Relaxed structures: Ta3V

One point defect at a time was put into strained Ta3V: Ta vacancy (14-fold site); V-on-Ta antisite (14-fold site). The perfect cell has 32 atoms. Its lattice was held, and the atoms relaxed.

Ta3V (P2/m), under -0.8% of biaxial strain in the (001) plane ({211} on the underlying cubic axes), relaxed in PBEsol:
{"group": "P2/m", "cell": {"a": 2.78, "b": 4.484, "c": 5.377, "beta": 100.05}, "sites": [["Ta", "1a", 0, 0, 0], ["Ta", "2n", 0.2623, 0.5, 0.7429], ["V", "1g", 0.5, 0, 0.5]]}

A neutral Ta vacancy (14-fold site) in Ta3V (P2/m), under -0.8% of biaxial strain in the (001) plane ({211} on the underlying cubic axes), 32-atom cell, relaxed in PBEsol:
31
Lattice="4.6257 4.4835 -5.2914 -4.6257 4.4835 5.2914 6.4953 0 5.2987" pbc="T T T"
Ta 4.624 4.483 -5.271
V 6.538 4.582 -2.674
V 3.721 4.446 -2.62
Ta 2.011 2.242 -1.347
Ta 1.786 6.725 -1.346
Ta 5.496 4.338 -0.115
Ta -0.002 4.485 0.02
Ta 2.747 4.545 0.028
Ta 8.315 4.496 -0.004
Ta 0.979 2.242 1.329
Ta 3.806 2.242 1.264
Ta 6.5 6.725 1.32
Ta 6.59 2.242 1.448
Ta 3.748 6.725 1.366
Ta 0.863 6.725 1.635
V 1.912 4.385 2.618
V 4.666 4.499 2.643
V -0.904 4.521 2.672
V 7.433 4.498 2.668
Ta -0.03 2.242 3.925
Ta 2.754 2.242 3.931
Ta 2.636 6.725 3.925
Ta 5.507 6.725 3.934
Ta 5.548 2.242 3.955
Ta 0.871 4.629 5.176
Ta -1.879 4.422 5.319
Ta 3.689 4.471 5.287
Ta 4.644 6.725 6.619
Ta 4.675 2.242 6.656
V 0.04 4.468 7.934
V 2.807 4.469 7.959

A neutral V-on-Ta antisite (14-fold site) in Ta3V (P2/m), under -0.8% of biaxial strain in the (001) plane ({211} on the underlying cubic axes), 32-atom cell, relaxed in PBEsol:
32
Lattice="4.6257 4.4835 -5.2914 -4.6257 4.4835 5.2914 6.4953 0 5.2987" pbc="T T T"
Ta 4.626 4.482 -5.289
V 3.733 4.438 -2.62
V 6.466 4.492 -2.643
Ta 1.866 2.242 -1.358
Ta 1.805 6.725 -1.352
Ta 5.545 4.445 -0.028
Ta 0.001 4.485 0.003
Ta 2.784 4.487 -0.002
Ta 8.335 4.482 0.004
Ta 3.76 2.242 1.327
Ta 0.971 2.242 1.357
Ta 6.535 2.242 1.374
Ta 0.949 6.725 1.422
Ta 3.749 6.725 1.365
Ta 6.529 6.725 1.353
V 1.84 4.475 2.648
V 4.64 4.484 2.649
V -0.892 4.529 2.671
V 7.423 4.484 2.651
Ta -0.034 2.242 3.934
Ta 2.746 2.242 3.932
Ta 5.532 2.242 3.936
V -0.037 6.725 3.93
Ta 2.692 6.725 3.933
Ta 5.518 6.725 3.934
Ta -1.842 4.48 5.289
Ta 0.919 4.522 5.263
Ta 3.709 4.485 5.296
Ta 4.688 2.242 6.66
Ta 4.687 6.725 6.666
V 0.014 4.483 7.941
V 2.798 4.483 7.942
